Relaxed structures: TaMoReSe6

In a sheet of TaMoReSe6, one Se atom in 18 (next to 1 Mo and 2 Re) was replaced by As or Br. All runs used one cell of 27 atoms, in which the atoms and the in-plane lattice relaxed.

A sheet of TaMoReSe6, relaxed in HSE06:
27
Lattice="-4.9643 8.5729 0 -4.9643 -8.5729 0 0 0 16.4322" pbc="T T F"
Se -4.964 -6.699 6.54
Se -6.619 -3.758 6.537
Se -3.31 -3.758 6.537
Se -6.619 1.874 6.54
Se -3.31 1.874 6.54
Se -4.964 4.815 6.537
Se -8.274 -0.963 6.596
Se -4.964 -0.963 6.596
Se -1.655 -0.963 6.596
Ta -4.964 -4.78 8.216
Re -6.619 -1.886 8.216
Re -3.31 -1.886 8.216
Mo -8.274 0.931 8.216
Mo -4.964 0.931 8.216
Mo -1.655 0.931 8.216
Ta -6.619 3.793 8.216
Ta -3.31 3.793 8.216
Re -4.964 6.687 8.216
Se -8.274 -0.963 9.837
Se -4.964 -0.963 9.837
Se -1.655 -0.963 9.837
Se -4.964 -6.699 9.893
Se -6.619 -3.758 9.895
Se -3.31 -3.758 9.895
Se -6.619 1.874 9.893
Se -3.31 1.874 9.893
Se -4.964 4.815 9.895

A sheet of TaMoReSe6, relaxed in PBEsol:
27
Lattice="-4.9343 8.5262 0 -4.9343 -8.5262 0 0 0 16.4322" pbc="T T F"
Se -4.934 -6.66 6.532
Se -6.579 -3.742 6.521
Se -3.29 -3.742 6.521
Se -6.579 1.866 6.532
Se -3.29 1.866 6.532
Se -4.934 4.785 6.521
Se -8.224 -0.959 6.582
Se -4.934 -0.959 6.582
Se -1.645 -0.959 6.582
Ta -4.934 -4.74 8.216
Re -6.579 -1.889 8.216
Re -3.29 -1.889 8.216
Mo -8.224 0.929 8.216
Mo -4.934 0.929 8.216
Mo -1.645 0.929 8.216
Ta -6.579 3.787 8.216
Ta -3.29 3.787 8.216
Re -4.934 6.637 8.216
Se -4.934 -6.66 9.9
Se -6.579 -3.742 9.911
Se -3.29 -3.742 9.911
Se -8.224 -0.959 9.85
Se -4.934 -0.959 9.85
Se -1.645 -0.959 9.85
Se -6.579 1.866 9.9
Se -3.29 1.866 9.9
Se -4.934 4.785 9.911

A sheet of TaMoReSe6, relaxed in r2SCAN:
27
Lattice="-5.0064 8.6602 0 -5.0064 -8.6602 0 0 0 16.4322" pbc="T T F"
Se -5.006 -6.761 6.537
Se -6.675 -3.801 6.539
Se -3.338 -3.801 6.539
Se -6.675 1.899 6.537
Se -3.338 1.899 6.537
Se -5.006 4.859 6.539
Se -8.344 -0.974 6.596
Se -5.006 -0.974 6.596
Se -1.669 -0.974 6.596
Ta -5.006 -4.828 8.216
Re -6.675 -1.913 8.216
Re -3.338 -1.913 8.216
Mo -8.344 0.948 8.216
Mo -5.006 0.948 8.216
Mo -1.669 0.948 8.216
Ta -6.675 3.832 8.216
Ta -3.338 3.832 8.216
Re -5.006 6.747 8.216
Se -8.344 -0.974 9.836
Se -5.006 -0.974 9.836
Se -1.669 -0.974 9.836
Se -5.006 -6.761 9.895
Se -6.675 -3.801 9.893
Se -3.338 -3.801 9.893
Se -6.675 1.899 9.895
Se -3.338 1.899 9.895
Se -5.006 4.859 9.893

As substituting for Se (next to 1 Mo and 2 Re) in a sheet of TaMoReSe6, 1 in 18, spin-polarized, relaxed in HSE06:
27
Lattice="-4.9628 8.5983 0 -4.9628 -8.5983 0 0 0 16.4322" pbc="T T F"
Se -4.963 -6.719 6.536
Se -6.6 -3.778 6.523
Se -3.326 -3.778 6.523
Se -8.273 -0.953 6.596
Se -4.963 -0.995 6.569
Se -1.653 -0.953 6.596
Se -6.618 1.876 6.564
Se -3.308 1.876 6.564
Se -4.963 4.829 6.555
Ta -4.963 -4.813 8.22
Re -6.604 -1.89 8.202
Re -3.322 -1.89 8.202
Mo -8.281 0.945 8.22
Mo -4.963 0.864 8.206
Mo -1.645 0.945 8.22
Ta -6.662 3.842 8.216
Ta -3.264 3.842 8.216
Re -4.963 6.716 8.212
Se -8.253 -0.965 9.831
Se -1.672 -0.965 9.831
Se -4.963 -6.717 9.906
Se -6.596 -3.75 9.905
Se -3.329 -3.75 9.905
As -4.963 -0.987 9.901
Se -6.601 1.868 9.87
Se -3.325 1.868 9.87
Se -4.963 4.835 9.876

As substituting for Se (next to 1 Mo and 2 Re) in a sheet of TaMoReSe6, 1 in 18, spin-polarized, relaxed in PBEsol:
27
Lattice="-4.9266 8.5403 0 -4.9266 -8.5403 0 0 0 16.4322" pbc="T T F"
Se -4.927 -6.674 6.531
Se -6.555 -3.757 6.506
Se -3.298 -3.757 6.506
Se -6.572 1.871 6.545
Se -3.281 1.871 6.545
Se -4.927 4.793 6.533
Se -8.206 -0.958 6.583
Se -4.927 -0.971 6.559
Se -1.647 -0.958 6.583
Ta -4.927 -4.761 8.219
Re -6.543 -1.889 8.204
Re -3.31 -1.889 8.204
Mo -8.215 0.935 8.219
Mo -4.927 0.892 8.205
Mo -1.639 0.935 8.219
Ta -6.6 3.818 8.217
Ta -3.253 3.818 8.217
Re -4.927 6.658 8.211
Se -8.188 -0.968 9.843
Se -1.666 -0.968 9.843
Se -4.927 -6.672 9.909
Se -6.55 -3.73 9.921
Se -3.303 -3.73 9.921
As -4.927 -0.969 9.915
Se -6.557 1.861 9.886
Se -3.296 1.861 9.886
Se -4.927 4.8 9.899

As substituting for Se (next to 1 Mo and 2 Re) in a sheet of TaMoReSe6, 1 in 18, spin-polarized, relaxed in r2SCAN:
27
Lattice="-5.0105 8.6804 0 -5.0105 -8.6804 0 0 0 16.4322" pbc="T T F"
Se -5.011 -6.78 6.534
Se -6.663 -3.818 6.529
Se -3.358 -3.818 6.529
Se -8.351 -0.966 6.597
Se -5.011 -1 6.577
Se -1.67 -0.966 6.597
Se -6.682 1.898 6.559
Se -3.339 1.898 6.559
Se -5.011 4.87 6.555
Ta -5.011 -4.86 8.22
Re -6.668 -1.914 8.205
Re -3.353 -1.914 8.205
Mo -5.011 0.892 8.209
Mo -8.358 0.961 8.221
Mo -1.663 0.961 8.221
Ta -6.721 3.877 8.215
Ta -3.3 3.877 8.215
Re -5.011 6.774 8.21
Se -8.334 -0.977 9.832
Se -1.687 -0.977 9.832
Se -5.011 -6.777 9.909
Se -6.661 -3.793 9.899
Se -3.36 -3.793 9.899
As -5.011 -0.996 9.888
Se -6.666 1.893 9.875
Se -3.355 1.893 9.875
Se -5.011 4.875 9.873

Br substituting for Se (next to 1 Mo and 2 Re) in a sheet of TaMoReSe6, 1 in 18, spin-polarized, relaxed in HSE06:
27
Lattice="-5.0043 8.5817 0 -5.0043 -8.5817 0 0 0 16.4322" pbc="T T F"
Se -5.004 -6.691 6.548
Se -6.688 -3.759 6.535
Se -3.321 -3.759 6.535
Se -6.65 1.86 6.539
Se -3.359 1.86 6.539
Se -5.004 4.822 6.543
Se -8.373 -0.957 6.562
Se -1.636 -0.957 6.562
Se -5.004 -1.018 6.674
Ta -5.004 -4.762 8.203
Re -6.803 -1.865 8.213
Re -3.206 -1.865 8.213
Mo -8.334 0.918 8.209
Mo -5.004 0.944 8.231
Mo -1.674 0.918 8.209
Ta -6.668 3.785 8.209
Ta -3.341 3.785 8.209
Re -5.004 6.719 8.221
Se -5.004 -6.688 9.864
Se -6.695 -3.771 9.874
Se -3.314 -3.771 9.874
Br -5.004 -1.018 9.877
Se -8.389 -0.939 9.869
Se -1.62 -0.939 9.869
Se -6.674 1.876 9.887
Se -3.335 1.876 9.887
Se -5.004 4.814 9.879

Br substituting for Se (next to 1 Mo and 2 Re) in a sheet of TaMoReSe6, 1 in 18, spin-polarized, relaxed in PBEsol:
27
Lattice="-4.9579 8.5181 0 -4.9579 -8.5181 0 0 0 16.4322" pbc="T T F"
Se -4.958 -6.635 6.541
Se -6.629 -3.736 6.512
Se -3.287 -3.736 6.512
Se -8.293 -0.954 6.543
Se -1.623 -0.954 6.543
Se -6.59 1.846 6.529
Se -3.326 1.846 6.529
Se -4.958 4.781 6.522
Se -4.958 -1.008 6.655
Ta -4.958 -4.701 8.203
Re -6.73 -1.869 8.207
Re -3.185 -1.869 8.207
Mo -8.258 0.911 8.208
Mo -4.958 0.94 8.236
Mo -1.658 0.911 8.208
Ta -6.606 3.77 8.209
Ta -3.31 3.77 8.209
Re -4.958 6.652 8.22
Se -4.958 -6.633 9.871
Se -6.635 -3.742 9.893
Se -3.281 -3.742 9.893
Br -4.958 -0.994 9.91
Se -8.304 -0.937 9.885
Se -1.612 -0.937 9.885
Se -6.616 1.865 9.9
Se -3.3 1.865 9.9
Se -4.958 4.772 9.899

Br substituting for Se (next to 1 Mo and 2 Re) in a sheet of TaMoReSe6, 1 in 18, spin-polarized, relaxed in r2SCAN:
27
Lattice="-5.046 8.6557 0 -5.046 -8.6557 0 0 0 16.4322" pbc="T T F"
Se -5.046 -6.745 6.543
Se -6.744 -3.797 6.532
Se -3.348 -3.797 6.532
Se -6.705 1.882 6.537
Se -3.387 1.882 6.537
Se -5.046 4.86 6.544
Se -8.441 -0.97 6.56
Se -1.651 -0.97 6.56
Se -5.046 -1.028 6.679
Ta -5.046 -4.8 8.2
Re -6.855 -1.889 8.208
Re -3.237 -1.889 8.208
Mo -8.404 0.93 8.207
Mo -1.688 0.93 8.207
Mo -5.046 0.959 8.235
Ta -6.724 3.822 8.209
Ta -3.368 3.822 8.209
Re -5.046 6.769 8.222
Se -5.046 -6.74 9.864
Se -6.748 -3.806 9.869
Se -3.344 -3.806 9.869
Se -8.454 -0.952 9.867
Br -5.046 -1.02 9.91
Se -1.638 -0.952 9.867
Se -6.731 1.899 9.889
Se -3.361 1.899 9.889
Se -5.046 4.85 9.879
